Relaxed structures: SrCaSn2Te4

In SrCaSn2Te4, a fraction x of the Sn atoms was replaced by Pb. Every composition used one cell of 16 atoms with 4 of these sites, and the atoms and the lattice relaxed.

SrCaSn2Te4 (P2/m), relaxed in HSE06 (VASP):
{"group": "P2/m", "cell": {"a": 7.917, "b": 4.569, "c": 7.975, "beta": 109.29}, "sites": [["Ca", "1e", 0.5, 0.5, 0], ["Sn", "1f", 0, 0.5, 0.5], ["Sn", "1g", 0.5, 0, 0.5], ["Sr", "1a", 0, 0, 0], ["Te", "2m", 0.2549, 0, 0.7461], ["Te", "2n", 0.2589, 0.5, 0.2575]]}

SrCaSn2Te4 (P2/m), relaxed in PBEsol (GPAW):
{"group": "P2/m", "cell": {"a": 7.808, "b": 4.506, "c": 7.895, "beta": 109.21}, "sites": [["Ca", "1e", 0.5, 0.5, 0], ["Sn", "1f", 0, 0.5, 0.5], ["Sn", "1g", 0.5, 0, 0.5], ["Sr", "1a", 0, 0, 0], ["Te", "2m", 0.2552, 0, 0.7458], ["Te", "2n", 0.2595, 0.5, 0.2579]]}

Sr2Ca2Sn3PbTe8 (C2/m), relaxed in HSE06 (VASP):
{"group": "C2/m", "cell": {"a": 15.879, "b": 9.162, "c": 9.216, "beta": 125.1}, "sites": [["Ca", "2a", 0, 0, 0], ["Ca", "2b", 0, 0.5, 0], ["Pb", "2c", 0, 0, 0.5], ["Sn", "2d", 0, 0.5, 0.5], ["Sn", "4f", 0.25, 0.25, 0.5], ["Sr", "4e", 0.25, 0.25, 0], ["Te", "4i", 0.2471, 0.5, 0.2555], ["Te", "4i", 0.2493, 0, 0.2575], ["Te", "8j", 0.0044, 0.2523, 0.2518]]}

Sr2Ca2Sn3PbTe8 (C2/m), relaxed in PBEsol (GPAW):
{"group": "C2/m", "cell": {"a": 15.663, "b": 9.037, "c": 9.113, "beta": 125.0}, "sites": [["Ca", "2a", 0, 0, 0], ["Ca", "2b", 0, 0.5, 0], ["Pb", "2c", 0, 0, 0.5], ["Sn", "2d", 0, 0.5, 0.5], ["Sn", "4f", 0.25, 0.25, 0.5], ["Sr", "4e", 0.25, 0.25, 0], ["Te", "4i", 0.2469, 0.5, 0.2558], ["Te", "4i", 0.2492, 0, 0.2579], ["Te", "8j", 0.0048, 0.2525, 0.252]]}

Sr2Ca2Sn3PbTe8 (C2/m), relaxed in r2SCAN (VASP):
{"group": "C2/m", "cell": {"a": 15.915, "b": 9.183, "c": 9.238, "beta": 125.1}, "sites": [["Ca", "2a", 0, 0, 0], ["Ca", "2b", 0, 0.5, 0], ["Pb", "2c", 0, 0, 0.5], ["Sn", "2d", 0, 0.5, 0.5], ["Sn", "4f", 0.25, 0.25, 0.5], ["Sr", "4e", 0.25, 0.25, 0], ["Te", "4i", 0.2468, 0.5, 0.2548], ["Te", "4i", 0.249, 0, 0.2569], ["Te", "8j", 0.0043, 0.2523, 0.2511]]}

SrCaSnPbTe4 (P2/m), relaxed in PBEsol (GPAW):
{"group": "P2/m", "cell": {"a": 7.854, "b": 4.53, "c": 7.917, "beta": 109.24}, "sites": [["Ca", "1e", 0.5, 0.5, 0], ["Pb", "1f", 0, 0.5, 0.5], ["Sn", "1g", 0.5, 0, 0.5], ["Sr", "1a", 0, 0, 0], ["Te", "2m", 0.2599, 0, 0.7501], ["Te", "2n", 0.262, 0.5, 0.2558]]}

SrCaSnPbTe4 (P2/m), relaxed in r2SCAN (VASP):
{"group": "P2/m", "cell": {"a": 7.979, "b": 4.603, "c": 8.022, "beta": 109.3}, "sites": [["Ca", "1e", 0.5, 0.5, 0], ["Pb", "1f", 0, 0.5, 0.5], ["Sn", "1g", 0.5, 0, 0.5], ["Sr", "1a", 0, 0, 0], ["Te", "2m", 0.2597, 0, 0.751], ["Te", "2n", 0.2611, 0.5, 0.2548]]}

Sr2Ca2SnPb3Te8 (C2/m), relaxed in PBEsol (GPAW):
{"group": "C2/m", "cell": {"a": 15.754, "b": 9.091, "c": 9.149, "beta": 125.08}, "sites": [["Ca", "4e", 0.25, 0.25, 0], ["Pb", "2c", 0, 0, 0.5], ["Pb", "4f", 0.25, 0.25, 0.5], ["Sn", "2d", 0, 0.5, 0.5], ["Sr", "2a", 0, 0, 0], ["Sr", "2b", 0, 0.5, 0], ["Te", "4i", 0.2451, 0.5, 0.7501], ["Te", "4i", 0.2476, 0, 0.7523], ["Te", "8j", 0.0029, 0.2526, 0.7463]]}

Sr2Ca2SnPb3Te8 (C2/m), relaxed in r2SCAN (VASP):
{"group": "C2/m", "cell": {"a": 16.005, "b": 9.235, "c": 9.278, "beta": 125.15}, "sites": [["Ca", "4e", 0.25, 0.25, 0], ["Pb", "2c", 0, 0, 0.5], ["Pb", "4f", 0.25, 0.25, 0.5], ["Sn", "2d", 0, 0.5, 0.5], ["Sr", "2a", 0, 0, 0], ["Sr", "2b", 0, 0.5, 0], ["Te", "4i", 0.2457, 0.5, 0.751], ["Te", "4i", 0.248, 0, 0.7532], ["Te", "8j", 0.003, 0.2524, 0.7472]]}
